Relaxed structures: Y4AgIn

Films of Y4AgIn with (110) faces were cut to different thicknesses. Each has the bulk's composition, and bare surfaces. The in-plane lattice was held at the bulk's, and all atoms relaxed.

The (110) surface of Y4AgIn (P4/mmm), 5.0 Å film, relaxed in r2SCAN:
12
Lattice="13.2028 0 0 0 5.0677 0 0 0 15.4891" pbc="T T F"
In 6.601 0 6.345
Y 1.893 0 6.616
Y 11.31 0 6.616
Ag 0 2.534 6.626
Y 4.59 2.534 6.581
Y 8.613 2.534 6.581
Ag 0 0 8.863
Y 4.59 0 8.908
Y 8.613 0 8.908
Y 1.893 2.534 8.874
Y 11.31 2.534 8.874
In 6.601 2.534 9.144

The (110) surface of Y4AgIn (P4/mmm), 5.0 Å film, relaxed in PBEsol:
12
Lattice="13.015 0 0 0 4.9787 0 0 0 15.4891" pbc="T T F"
In 6.507 0 6.465
Y 1.866 0 6.593
Y 11.149 0 6.593
Y 4.454 2.489 6.597
Y 8.561 2.489 6.597
Ag 0 2.489 6.674
Ag 0 0 8.815
Y 4.454 0 8.892
Y 8.561 0 8.892
Y 1.866 2.489 8.896
Y 11.149 2.489 8.896
In 6.507 2.489 9.024

The (110) surface of Y4AgIn (P4/mmm), 7.5 Å film, relaxed in r2SCAN:
18
Lattice="13.2028 0 0 0 5.0677 0 0 0 17.9782" pbc="T T F"
In 6.601 0 6.411
Y 4.654 2.534 6.514
Y 8.548 2.534 6.514
Y 1.83 0 6.6
Y 11.373 0 6.6
Ag 0 2.534 6.642
Ag 0 0 8.989
Y 4.415 0 8.989
Y 8.788 0 8.989
Y 1.982 2.534 8.989
In 6.601 2.534 8.989
Y 11.221 2.534 8.989
Ag 0 2.534 11.336
Y 1.83 0 11.378
Y 11.373 0 11.378
Y 4.654 2.534 11.464
Y 8.548 2.534 11.464
In 6.601 0 11.568

The (110) surface of Y4AgIn (P4/mmm), 7.5 Å film, relaxed in PBEsol:
18
Lattice="13.015 0 0 0 4.9787 0 0 0 17.9782" pbc="T T F"
In 6.507 0 6.507
Y 4.561 2.489 6.547
Y 8.454 2.489 6.547
Y 1.804 0 6.617
Y 11.211 0 6.617
Ag 0 2.489 6.68
Ag 0 0 8.989
Y 4.328 0 8.989
Y 8.687 0 8.989
Y 1.968 2.489 8.989
In 6.507 2.489 8.989
Y 11.047 2.489 8.989
Ag 0 2.489 11.299
Y 1.804 0 11.361
Y 11.211 0 11.361
Y 4.561 2.489 11.431
Y 8.454 2.489 11.431
In 6.507 0 11.471

The (110) surface of Y4AgIn (P4/mmm), 10.0 Å film, relaxed in r2SCAN:
24
Lattice="13.2028 0 0 0 5.0677 0 0 0 20.4674" pbc="T T F"
In 6.601 0 6.301
Y 4.687 2.534 6.505
Y 8.516 2.534 6.505
Y 1.825 0 6.555
Y 11.378 0 6.555
Ag 0 2.534 6.594
Ag 0 0 8.949
Y 4.489 0 8.917
Y 8.714 0 8.917
Y 1.909 2.534 8.951
Y 11.294 2.534 8.951
In 6.601 2.534 9.089
In 6.601 0 11.378
Y 1.909 0 11.516
Y 11.294 0 11.516
Ag 0 2.534 11.519
Y 4.489 2.534 11.55
Y 8.714 2.534 11.55
Ag 0 0 13.873
Y 1.825 2.534 13.912
Y 11.378 2.534 13.912
Y 4.687 0 13.962
Y 8.516 0 13.962
In 6.601 2.534 14.167

The (110) surface of Y4AgIn (P4/mmm), 10.0 Å film, relaxed in PBEsol:
24
Lattice="13.015 0 0 0 4.9787 0 0 0 20.4674" pbc="T T F"
In 6.507 0 6.501
Y 1.794 0 6.599
Y 11.221 0 6.599
Ag 0 2.489 6.646
Y 4.55 2.489 6.579
Y 8.465 2.489 6.579
Ag 0 0 8.974
Y 4.365 0 8.959
Y 8.65 0 8.959
Y 1.899 2.489 8.979
Y 11.116 2.489 8.979
In 6.507 2.489 9.077
In 6.507 0 11.39
Y 1.899 0 11.488
Y 11.116 0 11.488
Ag 0 2.489 11.493
Y 4.365 2.489 11.508
Y 8.65 2.489 11.508
Ag 0 0 13.822
Y 4.55 0 13.888
Y 8.465 0 13.888
Y 1.794 2.489 13.869
Y 11.221 2.489 13.869
In 6.507 2.489 13.966
